Relaxed structures: Ni3Si

In Ni3Si, every Si atom was replaced by Mn, Ga or Ge. Each began in the structure of Ni3Si, and the atoms and the lattice relaxed within its symmetry.

Ni3Si (Pm-3m), relaxed in MS2 (GPAW):
{"group": "Pm-3m", "cell": {"a": 3.459}, "sites": [["Ni", "3c", 0, 0.5, 0.5], ["Si", "1a", 0, 0, 0]]}

Ni3Si (Pm-3m), relaxed in WC (SIESTA):
{"group": "Pm-3m", "cell": {"a": 3.475}, "sites": [["Ni", "3c", 0, 0.5, 0.5], ["Si", "1a", 0, 0, 0]]}

Ni3Mn (Pm-3m), spin-polarized, relaxed in MS2 (GPAW):
{"group": "Pm-3m", "cell": {"a": 3.531}, "sites": [["Mn", "1a", 0, 0, 0], ["Ni", "3c", 0, 0.5, 0.5]]}

Ni3Ga (Pm-3m), spin-polarized, relaxed in PBE (VASP):
{"group": "Pm-3m", "cell": {"a": 3.586}, "sites": [["Ga", "1a", 0, 0, 0], ["Ni", "3c", 0, 0.5, 0.5]]}

Ni3Ga (Pm-3m), spin-polarized, relaxed in MS2 (GPAW):
{"group": "Pm-3m", "cell": {"a": 3.533}, "sites": [["Ga", "1a", 0, 0, 0], ["Ni", "3c", 0, 0.5, 0.5]]}

Ni3Ge (Pm-3m), held on the lattice of Ni3Si, spin-polarized, relaxed in PBE (VASP):
{"group": "Pm-3m", "cell": {"a": 3.506}, "sites": [["Ge", "1a", 0, 0, 0], ["Ni", "3c", 0, 0.5, 0.5]]}

Ni3Ge (Pm-3m), held on the lattice of Ni3Si, spin-polarized, relaxed in MS2 (GPAW):
{"group": "Pm-3m", "cell": {"a": 3.459}, "sites": [["Ge", "1a", 0, 0, 0], ["Ni", "3c", 0, 0.5, 0.5]]}
